Computed properties of V2Ni3Pd3 (Fmmm)

V2Ni3Pd3 was built from VPd3 (Pm-3m) by replacing 50% of the Pd by Au in an ordered pattern, then replacing Au by Ni.

Method
Structure relaxed by r2SCAN in a DFT program. Relaxed separately: PBEsol.

Computing times, on virtual CPUs of a shared AMD EPYC server
Method | k-points | One run
r2SCAN | 9×9×9 | 2.2 min on 2 CPUs
PBEsol | 9×9×9 | 2 min on 1 CPU
r2SCAN+rVV10 | 9×9×9 | 2 min on 2 CPUs
PBEsol+DMFT (w2dynamics) | 8×8×8 | not given
One run is the wall time to compute the 8-atom cell from scratch, at fixed geometry with those k-points, plus any analysis of its bands, orbitals and charges, which differs between methods. DMFT's k-points and times are for primitive cells, which can have fewer atoms, and one run covers its bands and all the iterations of its loop.

r2SCAN tends to overstate a metal's moments. Bulk V2Ni3Pd3 was computed with parallel spins. At its relaxed geometry under PBEsol, the lower of two antiparallel starts ends within 15 meV per magnetic atom, so the true order is left open. That test may not hold for r2SCAN, which finds much larger moments.

Structure
The crystal is orthorhombic (Fmmm). Its primitive cell in JSON:
{"lattice_angstrom": [[3.7223, 0.0, 3.7799], [0.0, 3.669, 3.7799], [-3.7223, 0.0, 3.7799]], "species": ["V", "V", "Ni", "Ni", "Ni", "Pd", "Pd", "Pd"], "fractional": [[0.0, 0.0, 0.0], [0.5, 0.0, 0.5], [0.0, 0.5, 0.0], [0.5, 0.5, 0.5], [0.0, 0.5, 0.5], [0.5, 0.0, 0.0], [0.0, 0.0, 0.5], [0.5, 0.5, 0.0]]}

Properties
Property | Method and value
Formation energy (eV/atom) | r2SCAN gives −0.147, PBEsol gives −0.158
Spin moment per atom (μB) | r2SCAN gives 0.30, PBEsol gives 0.28
Volume per atom (Å³) | r2SCAN gives 12.91, PBEsol gives 12.58
Bulk modulus (GPa) | r2SCAN gives 192, PBEsol gives 219

It has no band gap in r2SCAN, and the states at the Fermi level are mainly V d and Ni d. The hybrid HSE06 in a DFT program has no result, as its electronic state failed the program's own checks. Dynamical mean-field theory (PBEsol+DMFT in w2dynamics; U = 8.5 eV and J = 0.93 eV on Ni d; U = 5.1 eV and J = 0.7 eV on Pd d; U = 4.9 eV and J = 0.64 eV on V d) describes the paramagnet at 600 K. Such results depend on U and J. The paramagnet is a metal whose quasiparticles are damped, so its mass enhancement is rough. It has a mass enhancement of 2.2 and unscreened d moments of up to 1.4 μB.

Stability
At 0 K, PBEsol finds no imaginary vibration at the zone centre.